Relaxed structures: MgTe

Biaxial strain was applied to MgTe in the (110) plane. Positive strain is tensile. The atoms and the rest of the lattice relaxed, so that the only stress is the imposed one.

MgTe (F-43m), relaxed in WC (Quantum ESPRESSO):
{"group": "F-43m", "cell": {"a": 6.448}, "sites": [["Mg", "4a", 0, 0, 0], ["Te", "4c", 0.25, 0.25, 0.25]]}

MgTe (F-43m), -0.5% biaxial strain in the (110) plane, relaxed in PBEsol (VASP):
{"group": "Imm2", "cell": {"a": 4.531, "b": 4.577, "c": 6.408}, "sites": [["Mg", "2a", 0, 0, 0.999], ["Te", "2b", 0, 0.5, 0.751]]}

MgTe (F-43m), -0.5% biaxial strain in the (110) plane, relaxed in WC (Quantum ESPRESSO):
{"group": "Imm2", "cell": {"a": 4.537, "b": 4.582, "c": 6.416}, "sites": [["Mg", "2a", 0, 0, 0.999], ["Te", "2b", 0, 0.5, 0.751]]}

MgTe (F-43m), -0.5% biaxial strain in the (110) plane, relaxed in BLYP (SIESTA):
{"group": "Imm2", "cell": {"a": 4.653, "b": 4.696, "c": 6.58}, "sites": [["Mg", "2a", 0, 0, 0.9993], ["Te", "2b", 0, 0.5, 0.7507]]}

MgTe (F-43m), +0.5% biaxial strain in the (110) plane, relaxed in PBEsol (VASP):
{"group": "Imm2", "cell": {"a": 4.532, "b": 4.577, "c": 6.473}, "sites": [["Mg", "2a", 0, 0, 0.9991], ["Te", "2b", 0, 0.5, 0.7509]]}

MgTe (F-43m), +0.5% biaxial strain in the (110) plane, relaxed in WC (Quantum ESPRESSO):
{"group": "Imm2", "cell": {"a": 4.537, "b": 4.582, "c": 6.48}, "sites": [["Mg", "2a", 0, 0, 0.0009], ["Te", "2b", 0, 0.5, 0.2491]]}

MgTe (F-43m), +0.5% biaxial strain in the (110) plane, relaxed in BLYP (SIESTA):
{"group": "Imm2", "cell": {"a": 4.661, "b": 4.699, "c": 6.646}, "sites": [["Mg", "2a", 0, 0, 0.9994], ["Te", "2b", 0, 0.5, 0.7506]]}

MgTe (F-43m), +1% biaxial strain in the (110) plane, relaxed in PBEsol (VASP):
{"group": "Imm2", "cell": {"a": 4.511, "b": 4.6, "c": 6.505}, "sites": [["Mg", "2a", 0, 0, 0.0018], ["Te", "2b", 0, 0.5, 0.2482]]}

MgTe (F-43m), +1% biaxial strain in the (110) plane, relaxed in WC (Quantum ESPRESSO):
{"group": "Imm2", "cell": {"a": 4.516, "b": 4.605, "c": 6.512}, "sites": [["Mg", "2a", 0, 0, 0.9982], ["Te", "2b", 0, 0.5, 0.7518]]}

MgTe (F-43m), +1% biaxial strain in the (110) plane, relaxed in BLYP (SIESTA):
{"group": "Imm2", "cell": {"a": 4.645, "b": 4.723, "c": 6.679}, "sites": [["Mg", "2a", 0, 0, 0.9988], ["Te", "2b", 0, 0.5, 0.7512]]}

MgTe (F-43m), +1% biaxial strain in the (110) plane, other dimensions held, relaxed in PBEsol (VASP):
{"group": "Imm2", "cell": {"a": 4.554, "b": 4.6, "c": 6.505}, "sites": [["Mg", "2a", 0, 0, 0.0009], ["Te", "2b", 0, 0.5, 0.2491]]}

MgTe (F-43m), +1% biaxial strain in the (110) plane, other dimensions held, relaxed in WC (Quantum ESPRESSO):
{"group": "Imm2", "cell": {"a": 4.559, "b": 4.605, "c": 6.512}, "sites": [["Mg", "2a", 0, 0, 0.9991], ["Te", "2b", 0, 0.5, 0.7509]]}

MgTe (F-43m), +1% biaxial strain in the (110) plane, other dimensions held, relaxed in BLYP (SIESTA):
{"group": "Imm2", "cell": {"a": 4.676, "b": 4.723, "c": 6.679}, "sites": [["Mg", "2a", 0, 0, 0.9993], ["Te", "2b", 0, 0.5, 0.7507]]}
